Relaxed structures: FePtNi2

Superlattices of FePtNi2 and FeCuNi2 were built with (001) interfaces. Each has n planes of Pt and then n of Cu, and n was varied. Indices refer to the conventional cell of the ordered crystal (P2/m). Each stands free: its atoms and lattice relaxed, so the two kinds of layer share one in-plane lattice. The two pure crystals are given unstrained, in the same structure.

Fe2CuPtNi4 (P2/m), 2 + 2 superlattice, spin-polarized, relaxed in PBE (VASP):
{"group": "P2/m", "cell": {"a": 4.417, "b": 2.602, "c": 16.836, "beta": 95.78}, "sites": [["Cu", "2n", 0.3681, 0.5, 0.6221], ["Fe", "1a", 0, 0, 0], ["Fe", "1g", 0.5, 0, 0.5], ["Fe", "2m", 0.2421, 0, 0.7441], ["Ni", "1e", 0.5, 0.5, 0], ["Ni", "1f", 0, 0.5, 0.5], ["Ni", "2m", 0.1325, 0, 0.3778], ["Ni", "2m", 0.3805, 0, 0.1279], ["Ni", "2n", 0.2644, 0.5, 0.2555], ["Pt", "2n", 0.1199, 0.5, 0.8721]]}
